Relaxed structures: YCuO2

A uniaxial stress strained YCuO2 along [0001]. Positive strain is tensile. Indices refer to the conventional cell of the ordered crystal (R-3m). The atoms and the rest of the lattice relaxed, so that the only stress is the imposed one.

YCuO2 (R-3m), -0.5% uniaxial strain along [0001], relaxed in PBEsol (VASP):
{"group": "R-3m", "cell": {"a": 3.518, "c": 16.848}, "sites": [["Cu", "3a", 0, 0, 0], ["O", "6c", 0, 0, 0.107], ["Y", "3b", 0, 0, 0.5]]}

YCuO2 (R-3m), +0.5% uniaxial strain along [0001], relaxed in PBEsol (VASP):
{"group": "R-3m", "cell": {"a": 3.505, "c": 17.018}, "sites": [["Cu", "3a", 0, 0, 0], ["O", "6c", 0, 0, 0.1064], ["Y", "3b", 0, 0, 0.5]]}

YCuO2 (R-3m), +1% uniaxial strain along [0001], relaxed in PBEsol (VASP):
{"group": "R-3m", "cell": {"a": 3.499, "c": 17.102}, "sites": [["Cu", "3a", 0, 0, 0], ["O", "6c", 0, 0, 0.1061], ["Y", "3b", 0, 0, 0.5]]}

YCuO2 (R-3m), +1% uniaxial strain along [0001], other dimensions held, relaxed in PBEsol (VASP):
{"group": "R-3m", "cell": {"a": 3.512, "c": 17.102}, "sites": [["Cu", "3a", 0, 0, 0], ["O", "6c", 0, 0, 0.1063], ["Y", "3b", 0, 0, 0.5]]}
